Relaxed structures: Rb2GeBr2I2

Films of Rb2GeBr2I2 were cut with (001) or (100) faces. Each has the bulk's composition, and bare surfaces. Indices refer to the conventional cell of the ordered crystal (I4/mmm). The in-plane lattice was held at the bulk's, and all atoms relaxed.

The (001) surface of Rb2GeBr2I2 (I4/mmm), 9.1 Å film, relaxed in HSE06:
7
Lattice="5.5239 0 0 0 5.5239 0 0 0 18.955" pbc="T T F"
I 2.762 2.762 6.457
Rb 0 0 7.041
Br 2.762 0 9.477
Br 0 2.762 9.477
Ge 2.762 2.762 9.477
Rb 0 0 11.914
I 2.762 2.762 12.498

The (001) surface of Rb2GeBr2I2 (I4/mmm), 9.1 Å film, relaxed in PBEsol:
7
Lattice="5.4278 0 0 0 5.4278 0 0 0 18.955" pbc="T T F"
I 2.714 2.714 6.494
Rb 0 0 7.096
Br 2.714 0 9.477
Br 0 2.714 9.477
Ge 2.714 2.714 9.477
Rb 0 0 11.859
I 2.714 2.714 12.461

The (001) surface of Rb2GeBr2I2 (I4/mmm), 9.1 Å film, relaxed in r2SCAN:
7
Lattice="5.4936 0 0 0 5.4936 0 0 0 18.955" pbc="T T F"
I 2.747 2.747 6.453
Rb 0 0 7.064
Br 2.747 0 9.477
Br 0 2.747 9.477
Ge 2.747 2.747 9.477
Rb 0 0 11.891
I 2.747 2.747 12.502

The (100) surface of Rb2GeBr2I2 (I4/mmm), 13.6 Å film, relaxed in HSE06:
35
Lattice="18.5146 0 0 0 5.5239 0 0 0 23.8556" pbc="T T F"
Br 0 0 6.326
Br 9.257 0 6.527
Ge 9.257 2.762 6.534
I 6.239 2.762 6.565
I 12.276 2.762 6.565
Rb 2.583 2.762 6.77
Rb 15.932 2.762 6.77
Ge 0 0 9.045
Rb 6.776 0 9.072
Rb 11.738 0 9.072
Br 0 2.762 9.148
Br 9.257 2.762 9.134
I 3.021 0 9.183
I 15.494 0 9.183
Br 0 0 11.928
Br 9.257 0 11.928
Rb 2.442 2.762 11.928
I 6.258 2.762 11.928
Ge 9.257 2.762 11.928
I 12.257 2.762 11.928
Rb 16.072 2.762 11.928
I 3.021 0 14.672
I 15.494 0 14.672
Br 0 2.762 14.708
Br 9.257 2.762 14.722
Ge 0 0 14.81
Rb 6.776 0 14.784
Rb 11.738 0 14.784
Rb 2.583 2.762 17.086
Rb 15.932 2.762 17.086
Br 9.257 0 17.329
I 6.239 2.762 17.29
Ge 9.257 2.762 17.322
I 12.276 2.762 17.29
Br 0 0 17.53

The (100) surface of Rb2GeBr2I2 (I4/mmm), 13.6 Å film, relaxed in PBEsol:
35
Lattice="18.1027 0 0 0 5.4278 0 0 0 23.8556" pbc="T T F"
Br 0 0 6.397
Br 9.051 0 6.6
Ge 9.051 2.714 6.603
I 6.073 2.714 6.689
I 12.03 2.714 6.689
Rb 2.49 2.714 6.866
Rb 15.613 2.714 6.866
Ge 0 0 9.116
Rb 6.647 0 9.149
Rb 11.456 0 9.149
Br 0 2.714 9.241
Br 9.051 2.714 9.197
I 2.982 0 9.252
I 15.121 0 9.252
Br 0 0 11.928
Br 9.051 0 11.928
Rb 2.393 2.714 11.928
I 6.082 2.714 11.928
Ge 9.051 2.714 11.928
I 12.02 2.714 11.928
Rb 15.709 2.714 11.928
I 2.982 0 14.603
I 15.121 0 14.603
Br 0 2.714 14.614
Ge 0 0 14.739
Rb 6.647 0 14.707
Rb 11.456 0 14.707
Br 9.051 2.714 14.659
Rb 2.49 2.714 16.989
Rb 15.613 2.714 16.989
I 6.073 2.714 17.167
I 12.03 2.714 17.167
Br 9.051 0 17.256
Ge 9.051 2.714 17.252
Br 0 0 17.458

The (100) surface of Rb2GeBr2I2 (I4/mmm), 13.6 Å film, relaxed in r2SCAN:
35
Lattice="18.3723 0 0 0 5.4936 0 0 0 23.8556" pbc="T T F"
Br 0 0 6.334
Br 9.186 0 6.558
I 6.163 2.747 6.618
Ge 9.186 2.747 6.552
I 12.209 2.747 6.618
Rb 2.528 2.747 6.783
Rb 15.844 2.747 6.783
Ge 0 0 9.072
Rb 6.741 0 9.121
Rb 11.631 0 9.121
I 3.023 0 9.217
I 15.349 0 9.217
Br 0 2.747 9.188
Br 9.186 2.747 9.153
Br 0 0 11.928
Br 9.186 0 11.928
Rb 2.416 2.747 11.928
I 6.179 2.747 11.928
Ge 9.186 2.747 11.928
I 12.193 2.747 11.928
Rb 15.957 2.747 11.928
I 3.023 0 14.639
I 15.349 0 14.639
Rb 6.741 0 14.735
Rb 11.631 0 14.735
Br 0 2.747 14.668
Br 9.186 2.747 14.703
Ge 0 0 14.783
Rb 2.528 2.747 17.072
Rb 15.844 2.747 17.072
I 6.163 2.747 17.238
I 12.209 2.747 17.238
Br 9.186 0 17.298
Ge 9.186 2.747 17.304
Br 0 0 17.521
